Relaxed structures: Au2In2Sb

Hydrostatic pressure was applied to Au2In2Sb. The atoms and the lattice relaxed at each pressure.

Au2In2Sb (P3m1), unstable to distortion according to a learned potential, relaxed in PBEsol (VASP):
{"group": "P3m1", "cell": {"a": 4.405, "c": 7.093}, "sites": [["Au", "1b", "1/3", "2/3", 0.0203], ["Au", "1c", "2/3", "1/3", 0.1961], ["In", "1a", 0, 0, 0.3363], ["In", "1c", "2/3", "1/3", 0.6038], ["Sb", "1a", 0, 0, 0.8434]]}

Au2In2Sb (P3m1), unstable to distortion according to a learned potential, relaxed in BEEF-vdW (VASP):
{"group": "P3m1", "cell": {"a": 4.581, "c": 7.273}, "sites": [["Au", "1b", "1/3", "2/3", 0.014], ["Au", "1c", "2/3", "1/3", 0.1979], ["In", "1a", 0, 0, 0.3335], ["In", "1c", "2/3", "1/3", 0.6144], ["Sb", "1a", 0, 0, 0.8402]]}

Au2In2Sb (P3m1), at 1 GPa, relaxed in r2SCAN (VASP):
{"group": "P3m1", "cell": {"a": 4.442, "c": 7.067}, "sites": [["Au", "1b", "1/3", "2/3", 0.0254], ["Au", "1c", "2/3", "1/3", 0.2044], ["In", "1a", 0, 0, 0.3363], ["In", "1c", "2/3", "1/3", 0.6099], ["Sb", "1a", 0, 0, 0.8241]]}

Au2In2Sb (P3m1), at 1 GPa, relaxed in PBEsol (VASP):
{"group": "P3m1", "cell": {"a": 4.389, "c": 7.043}, "sites": [["Au", "1b", "1/3", "2/3", 0.0205], ["Au", "1c", "2/3", "1/3", 0.196], ["In", "1a", 0, 0, 0.3382], ["In", "1c", "2/3", "1/3", 0.6038], ["Sb", "1a", 0, 0, 0.8416]]}

Au2In2Sb (P3m1), at 1 GPa, relaxed in BEEF-vdW (VASP):
{"group": "P3m1", "cell": {"a": 4.556, "c": 7.194}, "sites": [["Au", "1b", "1/3", "2/3", 0.0157], ["Au", "1c", "2/3", "1/3", 0.1978], ["In", "1a", 0, 0, 0.3363], ["In", "1c", "2/3", "1/3", 0.6137], ["Sb", "1a", 0, 0, 0.8365]]}

Au2In2Sb (P3m1), at 2 GPa, relaxed in r2SCAN (VASP):
{"group": "P3m1", "cell": {"a": 4.419, "c": 7.043}, "sites": [["Au", "1b", "1/3", "2/3", 0.0244], ["Au", "1c", "2/3", "1/3", 0.2034], ["In", "1a", 0, 0, 0.3385], ["In", "1c", "2/3", "1/3", 0.6089], ["Sb", "1a", 0, 0, 0.8248]]}

Au2In2Sb (P3m1), at 2 GPa, relaxed in PBEsol (VASP):
{"group": "P3m1", "cell": {"a": 4.373, "c": 7.004}, "sites": [["Au", "1b", "1/3", "2/3", 0.0204], ["Au", "1c", "2/3", "1/3", 0.1958], ["In", "1a", 0, 0, 0.3399], ["In", "1c", "2/3", "1/3", 0.604], ["Sb", "1a", 0, 0, 0.84]]}

Au2In2Sb (P3m1), at 2 GPa, relaxed in BEEF-vdW (VASP):
{"group": "P3m1", "cell": {"a": 4.533, "c": 7.129}, "sites": [["Au", "1b", "1/3", "2/3", 0.0168], ["Au", "1c", "2/3", "1/3", 0.1973], ["In", "1a", 0, 0, 0.3384], ["In", "1c", "2/3", "1/3", 0.6131], ["Sb", "1a", 0, 0, 0.8345]]}

Au2In2Sb (P3m1), at 3 GPa, relaxed in r2SCAN (VASP):
{"group": "P3m1", "cell": {"a": 4.399, "c": 7.019}, "sites": [["Au", "1b", "1/3", "2/3", 0.0236], ["Au", "1c", "2/3", "1/3", 0.2026], ["In", "1a", 0, 0, 0.3403], ["In", "1c", "2/3", "1/3", 0.6083], ["Sb", "1a", 0, 0, 0.8253]]}

Au2In2Sb (P3m1), at 3 GPa, relaxed in PBEsol (VASP):
{"group": "P3m1", "cell": {"a": 4.359, "c": 6.966}, "sites": [["Au", "1b", "1/3", "2/3", 0.0203], ["Au", "1c", "2/3", "1/3", 0.1956], ["In", "1a", 0, 0, 0.3413], ["In", "1c", "2/3", "1/3", 0.6041], ["Sb", "1a", 0, 0, 0.8388]]}

Au2In2Sb (P3m1), at 3 GPa, relaxed in BEEF-vdW (VASP):
{"group": "P3m1", "cell": {"a": 4.513, "c": 7.072}, "sites": [["Au", "1b", "1/3", "2/3", 0.0175], ["Au", "1c", "2/3", "1/3", 0.1968], ["In", "1a", 0, 0, 0.3399], ["In", "1c", "2/3", "1/3", 0.6126], ["Sb", "1a", 0, 0, 0.8331]]}
